Relaxed structures: Ta3Br8

In a sheet of Ta3Br8, a fraction x of the Br atoms was replaced by Cl. Every composition used one cell of 11 atoms with 8 of these sites, and the atoms and the in-plane lattice relaxed.

A sheet of Ta3Br8, relaxed in PBEsol (VASP):
11
Lattice="6.9943 0 0 -3.4972 6.0573 0 0 0 16.78" pbc="T T F"
Br 3.497 2.019 6.521
Br 0 1.984 7.091
Br -1.779 5.065 7.091
Br 1.779 5.065 7.091
Ta 3.497 0.383 8.503
Ta 2.08 2.837 8.503
Ta 4.914 2.837 8.503
Br 0 4.038 9.887
Br 1.759 1.015 10.268
Br 5.236 1.015 10.268
Br 3.497 4.027 10.268

A sheet of Ta3Br6Cl2, relaxed in PBEsol (VASP):
11
Lattice="6.8975 0 0 -3.4487 5.9734 0 0 0 16.7333" pbc="T T F"
Cl 3.449 1.991 6.69
Br 0 1.951 7.03
Br -1.759 4.998 7.03
Br 1.759 4.998 7.03
Ta 3.449 0.364 8.487
Ta 2.04 2.805 8.487
Ta 4.858 2.805 8.487
Cl 0 3.982 9.708
Br 1.72 0.993 10.261
Br 5.177 0.993 10.261
Br 3.449 3.987 10.261

A sheet of Ta3Br4Cl4, relaxed in PBEsol (VASP):
11
Lattice="6.8812 0.0168 0 -3.426 5.9042 0 0 0 16.6987" pbc="T T F"
Cl 3.454 1.989 6.635
Br 0.01 1.925 7.008
Br -1.736 4.945 7.009
Cl 1.736 4.934 7.182
Ta 3.456 0.369 8.453
Ta 2.048 2.789 8.459
Ta 4.844 2.776 8.465
Br 0.005 3.925 9.89
Cl 1.783 1.009 10.068
Cl 5.108 1.012 10.099
Br 3.448 3.95 10.259

A sheet of Ta3BrCl7, relaxed in PBEsol (VASP):
11
Lattice="6.7239 0 0 -3.362 5.8231 0 0 0 16.6294" pbc="T T F"
Cl 3.362 1.941 6.569
Cl 0 1.931 7.096
Cl -1.69 4.858 7.096
Cl 1.69 4.858 7.096
Ta 3.362 0.337 8.406
Ta 1.973 2.743 8.406
Ta 4.751 2.743 8.406
Br 0 3.882 9.9
Cl 1.717 0.991 10.047
Cl 5.007 0.991 10.047
Cl 3.362 3.84 10.047

A sheet of Ta3Cl8, relaxed in PBEsol (VASP):
11
Lattice="6.6605 0 0 -3.3303 5.7682 0 0 0 16.5948" pbc="T T F"
Cl 3.33 1.923 6.579
Cl 0 1.905 7.072
Cl -1.681 4.816 7.072
Cl 1.681 4.816 7.072
Ta 3.33 0.32 8.406
Ta 1.943 2.724 8.406
Ta 4.718 2.724 8.406
Cl 0 3.845 9.738
Cl 1.689 0.975 10.053
Cl 4.972 0.975 10.053
Cl 3.33 3.818 10.053
